Relaxed structures: BAs

Shear strain was applied to BAs between [110] and [001]. The strain is the decrease of the right angle between them, in hundredths of a radian. Only the atoms relaxed in the strained cells.

BAs (F-43m), relaxed in BEEF-vdW (VASP):
{"group": "F-43m", "cell": {"a": 4.827}, "sites": [["As", "4c", 0.25, 0.25, 0.25], ["B", "4a", 0, 0, 0]]}

BAs (F-43m), +1.8% shear strain between [110] and [001], relaxed in r2SCAN (VASP):
{"group": "Cm", "cell": {"a": 5.813, "b": 3.385, "c": 3.385, "beta": 124.58}, "sites": [["As", "2a", 0.25, 0, 0.749], ["B", "2a", 0.5, 0.5, 0.001]]}

BAs (F-43m), +1.8% shear strain between [110] and [001], relaxed in PBEsol (VASP):
{"group": "Cm", "cell": {"a": 5.802, "b": 3.378, "c": 3.378, "beta": 124.58}, "sites": [["As", "2a", 0.25, 0, 0.7488], ["B", "2a", 0.5, 0.5, 0.0012]]}

BAs (F-43m), +1.8% shear strain between [110] and [001], relaxed in BEEF-vdW (VASP):
{"group": "Cm", "cell": {"a": 5.862, "b": 3.413, "c": 3.413, "beta": 124.58}, "sites": [["As", "2a", 0.25, 0, 0.749], ["B", "2a", 0.5, 0.5, 0.001]]}

BAs (F-43m), +3.6% shear strain between [110] and [001], relaxed in r2SCAN (VASP):
{"group": "Cm", "cell": {"a": 5.763, "b": 3.385, "c": 3.385, "beta": 123.88}, "sites": [["As", "2a", 0.2501, 0, 0.7481], ["B", "2a", 0.4999, 0.5, 0.0019]]}

BAs (F-43m), +3.6% shear strain between [110] and [001], relaxed in PBEsol (VASP):
{"group": "Cm", "cell": {"a": 5.752, "b": 3.378, "c": 3.379, "beta": 123.88}, "sites": [["As", "2a", 0.2501, 0, 0.7477], ["B", "2a", 0.4999, 0.5, 0.0023]]}

BAs (F-43m), +3.6% shear strain between [110] and [001], relaxed in BEEF-vdW (VASP):
{"group": "Cm", "cell": {"a": 5.811, "b": 3.413, "c": 3.414, "beta": 123.88}, "sites": [["As", "2a", 0.2501, 0, 0.748], ["B", "2a", 0.4999, 0.5, 0.002]]}

BAs (F-43m), +5.4% shear strain between [110] and [001], relaxed in r2SCAN (VASP):
{"group": "Cm", "cell": {"a": 5.713, "b": 3.385, "c": 3.386, "beta": 123.19}, "sites": [["As", "2a", 0.2503, 0, 0.7472], ["B", "2a", 0.4997, 0.5, 0.0028]]}

BAs (F-43m), +5.4% shear strain between [110] and [001], relaxed in PBEsol (VASP):
{"group": "Cm", "cell": {"a": 5.703, "b": 3.378, "c": 3.38, "beta": 123.19}, "sites": [["As", "2a", 0.2503, 0, 0.7467], ["B", "2a", 0.4997, 0.5, 0.0033]]}

BAs (F-43m), +5.4% shear strain between [110] and [001], relaxed in BEEF-vdW (VASP):
{"group": "Cm", "cell": {"a": 5.761, "b": 3.413, "c": 3.414, "beta": 123.19}, "sites": [["As", "2a", 0.2503, 0, 0.7472], ["B", "2a", 0.4997, 0.5, 0.0028]]}

BAs (F-43m), +5.4% shear strain between [110] and [001], relaxed in LDA (GPAW):
{"group": "Cm", "cell": {"a": 5.654, "b": 3.349, "c": 3.351, "beta": 123.19}, "sites": [["As", "2a", 0.2503, 0, 0.7466], ["B", "2a", 0.4997, 0.5, 0.0034]]}
